Relaxed structures: Sc2BC2

In Sc2BC2, every Sc atom was replaced by Pd or Ag. Each began in the structure of Sc2BC2, and the atoms and the lattice relaxed within its symmetry.

Sc2BC2 (I4/mmm), relaxed in LDA (VASP):
{"group": "I4/mmm", "cell": {"a": 3.273, "c": 10.523}, "sites": [["B", "2a", 0, 0, 0], ["C", "4e", 0, 0, 0.14], ["Sc", "4e", 0, 0, 0.349]]}

Sc2BC2 (I4/mmm), relaxed in vdW-DF-C09 (SIESTA):
{"group": "I4/mmm", "cell": {"a": 3.297, "c": 10.664}, "sites": [["B", "2a", 0, 0, 0], ["C", "4e", 0, 0, 0.1412], ["Sc", "4e", 0, 0, 0.3489]]}

Pd2BC2 (I4/mmm), relaxed in PBEsol (our DFT code):
{"group": "I4/mmm", "cell": {"a": 3.158, "c": 10.196}, "sites": [["B", "2a", 0, 0, 0], ["C", "4e", 0, 0, 0.1416], ["Pd", "4e", 0, 0, 0.3495]]}

Pd2BC2 (I4/mmm), relaxed in LDA (VASP):
{"group": "I4/mmm", "cell": {"a": 3.136, "c": 10.126}, "sites": [["B", "2a", 0, 0, 0], ["C", "4e", 0, 0, 0.1418], ["Pd", "4e", 0, 0, 0.3503]]}

Pd2BC2 (I4/mmm), relaxed in vdW-DF-C09 (SIESTA):
{"group": "I4/mmm", "cell": {"a": 3.166, "c": 10.281}, "sites": [["B", "2a", 0, 0, 0], ["C", "4e", 0, 0, 0.1424], ["Pd", "4e", 0, 0, 0.3499]]}

Ag2BC2 (I4/mmm), relaxed in PBEsol (our DFT code):
{"group": "I4/mmm", "cell": {"a": 3.078, "c": 12.87}, "sites": [["Ag", "4e", 0, 0, 0.3502], ["B", "2a", 0, 0, 0], ["C", "4e", 0, 0, 0.113]]}

Ag2BC2 (I4/mmm), relaxed in LDA (VASP):
{"group": "I4/mmm", "cell": {"a": 3.05, "c": 12.655}, "sites": [["Ag", "4e", 0, 0, 0.3482], ["B", "2a", 0, 0, 0], ["C", "4e", 0, 0, 0.1142]]}

Ag2BC2 (I4/mmm), relaxed in vdW-DF-C09 (SIESTA):
{"group": "I4/mmm", "cell": {"a": 3.111, "c": 12.733}, "sites": [["Ag", "4e", 0, 0, 0.3445], ["B", "2a", 0, 0, 0], ["C", "4e", 0, 0, 0.1165]]}

Ag2BC2 (I4/mmm), held on the lattice of Sc2BC2, relaxed in PBEsol (our DFT code):
{"group": "I4/mmm", "cell": {"a": 3.297, "c": 10.602}, "sites": [["Ag", "4e", 0, 0, 0.3518], ["B", "2a", 0, 0, 0], ["C", "4e", 0, 0, 0.1366]]}

Ag2BC2 (I4/mmm), held on the lattice of Sc2BC2, relaxed in LDA (VASP):
{"group": "I4/mmm", "cell": {"a": 3.273, "c": 10.52}, "sites": [["Ag", "4e", 0, 0, 0.3516], ["B", "2a", 0, 0, 0], ["C", "4e", 0, 0, 0.1369]]}

Ag2BC2 (I4/mmm), held on the lattice of Sc2BC2, relaxed in vdW-DF-C09 (SIESTA):
{"group": "I4/mmm", "cell": {"a": 3.297, "c": 10.665}, "sites": [["Ag", "4e", 0, 0, 0.3527], ["B", "2a", 0, 0, 0], ["C", "4e", 0, 0, 0.138]]}
